Crystal record: GeSi11C2 (R3m)

The starting structure is that of Si (Fd-3m), with 1/14 of the Si replaced by Ge and 1/7 of the Si replaced by C in one ordered arrangement.

Structure relaxed by PBEsol in the program VASP. Relaxed separately: the machine-learned potential PET-OMat-S.

Computing times, on virtual CPUs of a shared server
Method | k-points | One run
PBEsol (VASP) | 9×9×9 | 3.1 min on 4 CPUs
TPSS (VASP) | 9×9×9 | 9.9 min on 8 CPUs
PET-OMat-S | n/a | under 1 s on 1 CPU
One run is the wall time to compute the 14-atom cell from scratch, at fixed geometry with those k-points, plus any analysis of its bands, orbitals and charges, which differs between methods.

The density of states is a broadened average over interpolated bands, and can be 20% or more from the value at the Fermi level itself. The formation energy's elemental references include diamond-cubic C.

The crystal is trigonal (R3m). Its primitive cell in POSCAR format:
GeSi11C2
1.0
-1.8157 -3.1449 0
3.6314 0 0
-1.8157 1.0483 21.1811
C Si Ge
2 11 1
Direct
0.7833 0.5665 0.3498
0.3243 0.6486 0.9729
0.0355 0.071 0.1065
0.3544 0.7088 0.0632
0.7532 0.5064 0.2596
0.0721 0.1442 0.2162
0.4584 0.9168 0.3751
0.1759 0.3518 0.5277
0.4952 0.9904 0.4857
0.8935 0.787 0.6805
0.2127 0.4255 0.6382
0.9302 0.8604 0.7906
0.6493 0.2987 0.948
0.612 0.2239 0.8359

At 0 K, PET-OMat-S finds no imaginary vibration in a supercell of 56 atoms. In PBEsol it is unstable against its elements.

Formation energy (eV/atom): PBEsol gives 0.257, PET-OMat-S gives 0.247
Volume per atom (Å³): PBEsol gives 17.28, PET-OMat-S gives 17.58
Bulk modulus (GPa): PET-OMat-S gives 94
Density of states within 0.4 eV of E_F (states/eV per atom): PBEsol gives 0.12

It has no band gap in PBEsol, and the states at the Fermi level are mainly Si p.